Relaxed structures: Cs2SnI6

In Cs2SnI6, every Sn atom was replaced by Hf or Pt. Each began in the structure of Cs2SnI6, and the atoms and the lattice relaxed within its symmetry.

Cs2SnI6 (Fm-3m), relaxed in r2SCAN (VASP):
{"group": "Fm-3m", "cell": {"a": 11.84}, "sites": [["Cs", "8c", 0.25, 0.25, 0.25], ["I", "24e", 0, 0, 0.2437], ["Sn", "4a", 0, 0, 0]]}

Cs2SnI6 (Fm-3m), relaxed in revTPSS (VASP):
{"group": "Fm-3m", "cell": {"a": 11.867}, "sites": [["Cs", "8c", 0.25, 0.25, 0.25], ["I", "24e", 0, 0, 0.2425], ["Sn", "4a", 0, 0, 0]]}

Cs2SnI6 (Fm-3m), relaxed in optB88-vdW (CP2K):
{"group": "Fm-3m", "cell": {"a": 11.781}, "sites": [["Cs", "8c", 0.25, 0.25, 0.25], ["I", "24e", 0, 0, 0.2503], ["Sn", "4a", 0, 0, 0]]}

Cs2HfI6 (Fm-3m), relaxed in revTPSS (VASP):
{"group": "Fm-3m", "cell": {"a": 11.838}, "sites": [["Cs", "8c", 0.25, 0.25, 0.25], ["Hf", "4a", 0, 0, 0], ["I", "24e", 0, 0, 0.2404]]}

Cs2HfI6 (Fm-3m), relaxed in optB88-vdW (CP2K):
{"group": "Fm-3m", "cell": {"a": 11.693}, "sites": [["Cs", "8c", 0.25, 0.25, 0.25], ["Hf", "4a", 0, 0, 0], ["I", "24e", 0, 0, 0.245]]}

Cs2PtI6 (Fm-3m), relaxed in revTPSS (VASP):
{"group": "Fm-3m", "cell": {"a": 11.575}, "sites": [["Cs", "8c", 0.25, 0.25, 0.25], ["I", "24e", 0, 0, 0.2322], ["Pt", "4a", 0, 0, 0]]}

Cs2PtI6 (Fm-3m), relaxed in optB88-vdW (CP2K):
{"group": "Fm-3m", "cell": {"a": 11.496}, "sites": [["Cs", "8c", 0.25, 0.25, 0.25], ["I", "24e", 0, 0, 0.239], ["Pt", "4a", 0, 0, 0]]}
